Relaxed structures: Sr3CdIrO6

In Sr3CdIrO6, one Ir atom in 4 was replaced by Fe or Ga. All runs used one cell of 44 atoms, in which the atoms and the lattice relaxed.

Sr3CdIrO6 (R-3c), spin-polarized, relaxed in LDA:
{"group": "R-3c", "cell": {"a": 9.409, "c": 11.579}, "sites": [["Cd", "6a", 0, 0, 0.25], ["Ir", "6b", 0, 0, 0], ["O", "36f", 0.0198, 0.1776, 0.3945], ["Sr", "18e", 0, 0.3614, 0.25]]}

Fe substituting for Ir in Sr3CdIrO6 (R-3c), 1 in 4, spin-polarized, relaxed in LDA:
{"group": "R-3", "cell": {"a": 9.389, "c": 22.99}, "sites": [["Cd", "6c", 0, 0, 0.1222], ["Cd", "6c", 0, 0, 0.3745], ["Fe", "3a", 0, 0, 0], ["Ir", "3b", 0, 0, 0.5], ["Ir", "6c", 0, 0, 0.2488], ["O", "18f", 0.0184, 0.1711, 0.0485], ["O", "18f", 0.0196, 0.8417, 0.3022], ["O", "18f", 0.0196, 0.8425, 0.8044], ["O", "18f", 0.022, 0.1792, 0.553], ["Sr", "18f", 0.0001, 0.6386, 0.8755], ["Sr", "18f", 0.0018, 0.3636, 0.6253]]}

Ga substituting for Ir in Sr3CdIrO6 (R-3c), 1 in 4, spin-polarized, relaxed in LDA:
{"group": "R-3", "cell": {"a": 9.443, "c": 22.965}, "sites": [["Cd", "6c", 0, 0, 0.1212], ["Cd", "6c", 0, 0, 0.3748], ["Ga", "3a", 0, 0, 0], ["Ir", "3b", 0, 0, 0.5], ["Ir", "6c", 0, 0, 0.2492], ["O", "18f", 0.0183, 0.1762, 0.5526], ["O", "18f", 0.0208, 0.1812, 0.052], ["O", "18f", 0.0217, 0.8445, 0.8031], ["O", "18f", 0.0227, 0.8457, 0.3019], ["Sr", "18f", 0.0004, 0.3604, 0.1245], ["Sr", "18f", 0.0052, 0.3654, 0.6254]]}
